Relaxed structures: Ge5Si11

In Ge5Si11, one Ge atom in 20 (site 3 of 5) was replaced by C or As. All runs used one cell of 64 atoms, in which the atoms and the lattice relaxed.

Ge5Si11 (P3m1), relaxed in HISS+SOC:
{"group": "P3m1", "cell": {"a": 3.862, "c": 25.534}, "sites": [["Ge", "1a", 0, 0, 0.1096], ["Ge", "1a", 0, 0, 0.2662], ["Ge", "1a", 0, 0, 0.6078], ["Ge", "1c", "2/3", "1/3", 0.642], ["Ge", "1c", "2/3", "1/3", 0.9836], ["Si", "1a", 0, 0, 0.0156], ["Si", "1a", 0, 0, 0.3604], ["Si", "1a", 0, 0, 0.5138], ["Si", "1a", 0, 0, 0.7663], ["Si", "1a", 0, 0, 0.8591], ["Si", "1c", "2/3", "1/3", 0.1418], ["Si", "1c", "2/3", "1/3", 0.2341], ["Si", "1c", "2/3", "1/3", 0.3908], ["Si", "1c", "2/3", "1/3", 0.4835], ["Si", "1c", "2/3", "1/3", 0.736], ["Si", "1c", "2/3", "1/3", 0.8894]]}

Ge5Si11 (P3m1), relaxed in HSE06:
{"group": "P3m1", "cell": {"a": 3.88, "c": 25.639}, "sites": [["Ge", "1a", 0, 0, 0.3924], ["Ge", "1a", 0, 0, 0.7337], ["Ge", "1a", 0, 0, 0.8903], ["Ge", "1c", "2/3", "1/3", 0.0165], ["Ge", "1c", "2/3", "1/3", 0.3578], ["Si", "1a", 0, 0, 0.141], ["Si", "1a", 0, 0, 0.2336], ["Si", "1a", 0, 0, 0.4865], ["Si", "1a", 0, 0, 0.6394], ["Si", "1a", 0, 0, 0.9844], ["Si", "1c", "2/3", "1/3", 0.1108], ["Si", "1c", "2/3", "1/3", 0.2638], ["Si", "1c", "2/3", "1/3", 0.5166], ["Si", "1c", "2/3", "1/3", 0.6092], ["Si", "1c", "2/3", "1/3", 0.7659], ["Si", "1c", "2/3", "1/3", 0.8581]]}

C substituting for Ge (site 3 of 5) in Ge5Si11 (P3m1), 1 in 20, relaxed in r2SCAN:
{"group": "P3m1", "cell": {"a": 7.712, "c": 25.468}, "sites": [["C", "1a", 0, 0, 0.6427], ["Ge", "1a", 0, 0, 0.9828], ["Ge", "1c", "2/3", "1/3", 0.1083], ["Ge", "1c", "2/3", "1/3", 0.2682], ["Ge", "1c", "2/3", "1/3", 0.6086], ["Ge", "3d", 0.0014, 0.5007, 0.9816], ["Ge", "3d", 0.1483, 0.2965, 0.6129], ["Ge", "3d", 0.1668, 0.3336, 0.1092], ["Ge", "3d", 0.1671, 0.3342, 0.2671], ["Ge", "3d", 0.5003, 0.0007, 0.6425], ["Si", "1a", 0, 0, 0.1419], ["Si", "1a", 0, 0, 0.2347], ["Si", "1a", 0, 0, 0.3907], ["Si", "1a", 0, 0, 0.483], ["Si", "1a", 0, 0, 0.721], ["Si", "1a", 0, 0, 0.8885], ["Si", "1c", "2/3", "1/3", 0.0136], ["Si", "1c", "2/3", "1/3", 0.3633], ["Si", "1c", "2/3", "1/3", 0.5152], ["Si", "1c", "2/3", "1/3", 0.7661], ["Si", "1c", "2/3", "1/3", 0.8583], ["Si", "3d", 0.0014, 0.5007, 0.3936], ["Si", "3d", 0.0021, 0.5011, 0.8866], ["Si", "3d", 0.0022, 0.5011, 0.4873], ["Si", "3d", 0.1626, 0.3251, 0.7619], ["Si", "3d", 0.163, 0.326, 0.5176], ["Si", "3d", 0.1644, 0.3288, 0.8555], ["Si", "3d", 0.1669, 0.3339, 0.0148], ["Si", "3d", 0.1674, 0.3348, 0.3617], ["Si", "3d", 0.5003, 0.0007, 0.7358], ["Si", "3d", 0.5004, 0.0008, 0.1418], ["Si", "3d", 0.5005, 0.001, 0.2345]]}

C substituting for Ge (site 3 of 5) in Ge5Si11 (P3m1), 1 in 20, relaxed in PBEsol:
{"group": "P3m1", "cell": {"a": 7.702, "c": 25.404}, "sites": [["C", "1a", 0, 0, 0.6426], ["Ge", "1a", 0, 0, 0.9829], ["Ge", "1c", "2/3", "1/3", 0.108], ["Ge", "1c", "2/3", "1/3", 0.2687], ["Ge", "1c", "2/3", "1/3", 0.6086], ["Ge", "3d", 0.0001, 0.5001, 0.6424], ["Ge", "3d", 0.0016, 0.5008, 0.9812], ["Ge", "3d", 0.1474, 0.2947, 0.6132], ["Ge", "3d", 0.1669, 0.3338, 0.1093], ["Ge", "3d", 0.1672, 0.3345, 0.2672], ["Si", "1a", 0, 0, 0.142], ["Si", "1a", 0, 0, 0.2349], ["Si", "1a", 0, 0, 0.3905], ["Si", "1a", 0, 0, 0.4828], ["Si", "1a", 0, 0, 0.7204], ["Si", "1a", 0, 0, 0.8885], ["Si", "1c", "2/3", "1/3", 0.0132], ["Si", "1c", "2/3", "1/3", 0.3638], ["Si", "1c", "2/3", "1/3", 0.515], ["Si", "1c", "2/3", "1/3", 0.766], ["Si", "1c", "2/3", "1/3", 0.8583], ["Si", "3d", 0.0017, 0.5008, 0.394], ["Si", "3d", 0.0026, 0.5013, 0.8861], ["Si", "3d", 0.0028, 0.5014, 0.4876], ["Si", "3d", 0.162, 0.324, 0.7616], ["Si", "3d", 0.1627, 0.3255, 0.5178], ["Si", "3d", 0.1641, 0.3282, 0.8552], ["Si", "3d", 0.1671, 0.3341, 0.0148], ["Si", "3d", 0.1676, 0.3351, 0.3619], ["Si", "3d", 0.5002, 0.0005, 0.736], ["Si", "3d", 0.5006, 0.0012, 0.1419], ["Si", "3d", 0.5007, 0.0014, 0.2345]]}

C substituting for Ge (site 3 of 5) in Ge5Si11 (P3m1), 1 in 20, relaxed in HISS+SOC:
{"group": "P3m1", "cell": {"a": 7.677, "c": 25.359}, "sites": [["C", "1a", 0, 0, 0.6425], ["Ge", "1a", 0, 0, 0.983], ["Ge", "1c", "2/3", "1/3", 0.1083], ["Ge", "1c", "2/3", "1/3", 0.2681], ["Ge", "1c", "2/3", "1/3", 0.6086], ["Ge", "3d", 0.0014, 0.5007, 0.9816], ["Ge", "3d", 0.148, 0.296, 0.613], ["Ge", "3d", 0.1668, 0.3336, 0.1093], ["Ge", "3d", 0.1671, 0.3342, 0.267], ["Ge", "3d", 0.5007, 0.0014, 0.6425], ["Si", "1a", 0, 0, 0.1418], ["Si", "1a", 0, 0, 0.2347], ["Si", "1a", 0, 0, 0.3906], ["Si", "1a", 0, 0, 0.4829], ["Si", "1a", 0, 0, 0.7207], ["Si", "1a", 0, 0, 0.8886], ["Si", "1c", "2/3", "1/3", 0.0136], ["Si", "1c", "2/3", "1/3", 0.3632], ["Si", "1c", "2/3", "1/3", 0.5152], ["Si", "1c", "2/3", "1/3", 0.7662], ["Si", "1c", "2/3", "1/3", 0.8584], ["Si", "3d", 0.0015, 0.5008, 0.3936], ["Si", "3d", 0.0021, 0.501, 0.8867], ["Si", "3d", 0.0022, 0.5011, 0.4873], ["Si", "3d", 0.1626, 0.3252, 0.7618], ["Si", "3d", 0.1628, 0.3256, 0.5176], ["Si", "3d", 0.1643, 0.3286, 0.8556], ["Si", "3d", 0.167, 0.3339, 0.0148], ["Si", "3d", 0.1674, 0.3348, 0.3616], ["Si", "3d", 0.5004, 0.0008, 0.7359], ["Si", "3d", 0.5004, 0.0008, 0.1417], ["Si", "3d", 0.5005, 0.001, 0.2345]]}

C substituting for Ge (site 3 of 5) in Ge5Si11 (P3m1), 1 in 20, relaxed in HSE06:
{"group": "P3m1", "cell": {"a": 7.714, "c": 25.46}, "sites": [["C", "1a", 0, 0, 0.6426], ["Ge", "1a", 0, 0, 0.9829], ["Ge", "1c", "2/3", "1/3", 0.1083], ["Ge", "1c", "2/3", "1/3", 0.2683], ["Ge", "1c", "2/3", "1/3", 0.6085], ["Ge", "3d", 0.0014, 0.5007, 0.9815], ["Ge", "3d", 0.1478, 0.2957, 0.6129], ["Ge", "3d", 0.1668, 0.3336, 0.1094], ["Ge", "3d", 0.1671, 0.3343, 0.267], ["Ge", "3d", 0.5006, 0.0013, 0.6426], ["Si", "1a", 0, 0, 0.142], ["Si", "1a", 0, 0, 0.2348], ["Si", "1a", 0, 0, 0.3905], ["Si", "1a", 0, 0, 0.4827], ["Si", "1a", 0, 0, 0.7208], ["Si", "1a", 0, 0, 0.8885], ["Si", "1c", "2/3", "1/3", 0.0135], ["Si", "1c", "2/3", "1/3", 0.3635], ["Si", "1c", "2/3", "1/3", 0.515], ["Si", "1c", "2/3", "1/3", 0.7662], ["Si", "1c", "2/3", "1/3", 0.8584], ["Si", "3d", 0.0016, 0.5008, 0.3937], ["Si", "3d", 0.0022, 0.5011, 0.8864], ["Si", "3d", 0.0023, 0.5011, 0.4873], ["Si", "3d", 0.1625, 0.3251, 0.7618], ["Si", "3d", 0.1628, 0.3255, 0.5175], ["Si", "3d", 0.1643, 0.3286, 0.8555], ["Si", "3d", 0.167, 0.334, 0.0147], ["Si", "3d", 0.1674, 0.3349, 0.3618], ["Si", "3d", 0.5004, 0.0008, 0.7361], ["Si", "3d", 0.5005, 0.0009, 0.1418], ["Si", "3d", 0.5005, 0.0011, 0.2345]]}

As substituting for Ge (site 3 of 5) in Ge5Si11 (P3m1), 1 in 20, relaxed in r2SCAN:
{"group": "P3m1", "cell": {"a": 7.763, "c": 25.604}, "sites": [["As", "1a", 0, 0, 0.6419], ["Ge", "1a", 0, 0, 0.9835], ["Ge", "1c", "2/3", "1/3", 0.1095], ["Ge", "1c", "2/3", "1/3", 0.2662], ["Ge", "1c", "2/3", "1/3", 0.6068], ["Ge", "3d", 0.0002, 0.5001, 0.9833], ["Ge", "3d", 0.1666, 0.3333, 0.2663], ["Ge", "3d", 0.1667, 0.3334, 0.1095], ["Ge", "3d", 0.1712, 0.3423, 0.6073], ["Ge", "3d", 0.502, 0.004, 0.6434], ["Si", "1a", 0, 0, 0.1418], ["Si", "1a", 0, 0, 0.234], ["Si", "1a", 0, 0, 0.3909], ["Si", "1a", 0, 0, 0.4837], ["Si", "1a", 0, 0, 0.7371], ["Si", "1a", 0, 0, 0.8892], ["Si", "1c", "2/3", "1/3", 0.0153], ["Si", "1c", "2/3", "1/3", 0.3605], ["Si", "1c", "2/3", "1/3", 0.513], ["Si", "1c", "2/3", "1/3", 0.767], ["Si", "1c", "2/3", "1/3", 0.8594], ["Si", "3d", 0.0002, 0.5001, 0.8889], ["Si", "3d", 0.1662, 0.3324, 0.8589], ["Si", "3d", 0.1666, 0.3332, 0.3607], ["Si", "3d", 0.1667, 0.3334, 0.0154], ["Si", "3d", 0.1667, 0.3335, 0.5132], ["Si", "3d", 0.1668, 0.3336, 0.7661], ["Si", "3d", 0.5, 0, 0.2341], ["Si", "3d", 0.5, 0, 0.1418], ["Si", "3d", 0.5001, 0.0002, 0.3907], ["Si", "3d", 0.5001, 0.0003, 0.4835], ["Si", "3d", 0.5004, 0.0009, 0.737]]}

As substituting for Ge (site 3 of 5) in Ge5Si11 (P3m1), 1 in 20, relaxed in PBEsol:
{"group": "P3m1", "cell": {"a": 7.754, "c": 25.535}, "sites": [["As", "1a", 0, 0, 0.6417], ["Ge", "1a", 0, 0, 0.9835], ["Ge", "1c", "2/3", "1/3", 0.1094], ["Ge", "1c", "2/3", "1/3", 0.2664], ["Ge", "1c", "2/3", "1/3", 0.6065], ["Ge", "3d", 0.0003, 0.5001, 0.9832], ["Ge", "3d", 0.1666, 0.3333, 0.2664], ["Ge", "3d", 0.1667, 0.3334, 0.1096], ["Ge", "3d", 0.1713, 0.3426, 0.6073], ["Ge", "3d", 0.5024, 0.0047, 0.6436], ["Si", "1a", 0, 0, 0.1418], ["Si", "1a", 0, 0, 0.2341], ["Si", "1a", 0, 0, 0.3908], ["Si", "1a", 0, 0, 0.4836], ["Si", "1a", 0, 0, 0.737], ["Si", "1a", 0, 0, 0.8891], ["Si", "1c", "2/3", "1/3", 0.0151], ["Si", "1c", "2/3", "1/3", 0.3608], ["Si", "1c", "2/3", "1/3", 0.5127], ["Si", "1c", "2/3", "1/3", 0.7672], ["Si", "1c", "2/3", "1/3", 0.8595], ["Si", "3d", 0.0004, 0.5002, 0.8887], ["Si", "3d", 0.1661, 0.3322, 0.8589], ["Si", "3d", 0.1666, 0.3332, 0.3609], ["Si", "3d", 0.1666, 0.3333, 0.513], ["Si", "3d", 0.1667, 0.3334, 0.766], ["Si", "3d", 0.1667, 0.3335, 0.0153], ["Si", "3d", 0.5, 0.0001, 0.2341], ["Si", "3d", 0.5001, 0.0001, 0.1418], ["Si", "3d", 0.5001, 0.0001, 0.3907], ["Si", "3d", 0.5001, 0.0002, 0.4835], ["Si", "3d", 0.5005, 0.0011, 0.7374]]}
